Computed properties of CaPdIn6 (P4/mmm)

CaPdIn6 was modelled from CaPdAl6 (P4/mmm) by replacing Al by In.

We optimised the atoms and lattice with plane-wave r2SCAN in VASP, keeping the symmetry. For comparison we relaxed it with PBEsol (VASP) and the machine-learned potential PET-OMAD-S.

Computing times, on virtual CPUs of a shared Intel Xeon server
Method | k-points | One run
r2SCAN (VASP) | 8×8×4 | not given
PBEsol (VASP) | 8×8×4 | not given
HSE06 (VASP) | 8×8×4 | not given
PET-OMAD-S | n/a | under 1 s on 1 CPU
PBEsol+DMFT (w2dynamics) | 8×8×4 | 8.3 min on 8 CPUs
One run is the wall time to compute the 8-atom cell from scratch, at fixed geometry with those k-points, plus any analysis of its bands, orbitals and charges, which differs between methods. HSE06 (VASP) takes its exact exchange from every second k-point along each axis. DMFT's k-points and times are for primitive cells, which can have fewer atoms, and one run covers its bands and all the iterations of its loop.

A machine-learned potential finds that this structure, once disturbed, distorts and gains at least 5 meV per atom. Optical values are for the mean permittivity over polarisations, from direct transitions, broadened by 0.1 eV or more, and lack excitons, local fields and phonons. They have a k-mesh of their own (12×12×6), which can leave them a few per cent off. Free electrons have Gaussian fillings of 0.2 eV here, and an assumed damping of 0.1 eV. In tests on known metals, the reflectance of orange or red light was typically 5 points off, but up to 30 in coloured ones such as copper and gold. In tests on known crystals, the index and extinction at 193 nm were typically 0.1 off, and at times 0.6. The density of states is a broadened average over interpolated bands, and can be 20% or more from the value at the Fermi level itself.

The crystal is tetragonal (P4/mmm). Its primitive cell in POSCAR format:
CaPdIn6
1.0
4.5827 0 0
0 4.5827 0
0 0 9.6647
In Ca Pd
6 1 1
Direct
0.5 0.5 0.1431
0.5 0.5 0.8569
0 0.5 0.3359
0 0.5 0.6641
0.5 0 0.3359
0.5 0 0.6641
0 0 0
0 0 0.5

At 0 K, PET-OMAD-S finds it unstable, with imaginary vibration in a supercell of 32 atoms (down to 36i cm⁻¹).

Formation energy (eV/atom): r2SCAN gives −0.371, PBEsol gives −0.293, PET-OMAD-S gives −0.301
Volume per atom (Å³): r2SCAN gives 25.37, PBEsol gives 24.76, PET-OMAD-S gives 24.85
Reflectance at 589 nm (%): r2SCAN gives 65.7, PBEsol gives 71.6
Refractive index at 589 nm: r2SCAN gives 3.64, PBEsol gives 3.12
Extinction coefficient at 193 nm: r2SCAN gives 1.88, PBEsol gives 1.81
Bulk modulus (GPa): PET-OMAD-S gives 53
Density of states at E_F (states/eV per atom): r2SCAN gives 0.30, PBEsol gives 0.32

It has no band gap in r2SCAN. It has none in HSE06 either. rMGGAC in the program VASP has no result, as it failed a test of convergence. Dynamical mean-field theory (PBEsol+DMFT in w2dynamics; U = 5.1 eV and J = 0.7 eV on Pd d) describes the paramagnet at 600 K. Such results depend on U and J. The paramagnet is a Fermi liquid. It has a mass enhancement of 1.0 and no large unscreened d moment.